Relaxed structures: Mn3Ga4

Films of Mn3Ga4 with (0001) faces were cut to different thicknesses. Each has the bulk's composition, and bare surfaces. The in-plane lattice was held at the bulk's, and all atoms relaxed.

The (0001) surface of Mn3Ga4 (R-3m), 6.5 Å film, spin-polarized, relaxed in PBEsol:
7
Lattice="4.1613 0 0 -2.0807 3.6038 0 0 0 18.1792" pbc="T T F"
Ga 0 2.403 6.526
Mn 0 0 7.527
Ga 2.081 1.201 8.064
Mn 0 2.403 9.09
Ga 0 0 10.115
Mn 2.081 1.201 10.652
Ga 0 2.403 11.653

The (0001) surface of Mn3Ga4 (R-3m), 13.0 Å film, spin-polarized, relaxed in PBEsol:
14
Lattice="4.1613 0 0 -2.0807 3.6038 0 0 0 24.6778" pbc="T T F"
Ga 0 2.403 6.624
Mn 0 0 7.663
Ga 2.081 1.201 7.978
Mn 0 2.403 9.188
Ga 0 0 10.175
Mn 2.081 1.201 10.462
Ga 0 2.403 11.716
Ga 2.081 1.201 12.962
Mn 0 2.403 14.215
Ga 0 0 14.502
Mn 2.081 1.201 15.489
Ga 0 2.403 16.7
Mn 0 0 17.014
Ga 2.081 1.201 18.053

The (0001) surface of Mn3Ga4 (R-3m), 19.5 Å film, spin-polarized, relaxed in PBEsol:
21
Lattice="4.1613 0 0 -2.0807 3.6038 0 0 0 31.1765" pbc="T T F"
Ga 0 2.403 6.621
Mn 0 0 7.649
Ga 2.081 1.201 7.997
Mn 0 2.403 9.192
Ga 0 0 10.163
Mn 2.081 1.201 10.485
Ga 0 2.403 11.714
Ga 2.081 1.201 12.997
Mn 0 2.403 14.203
Ga 0 0 14.514
Mn 2.081 1.201 15.588
Ga 0 2.403 16.662
Mn 0 0 16.974
Ga 2.081 1.201 18.179
Ga 0 0 19.462
Mn 2.081 1.201 20.691
Ga 0 2.403 21.013
Mn 0 0 21.985
Ga 2.081 1.201 23.18
Mn 0 2.403 23.528
Ga 0 0 24.556
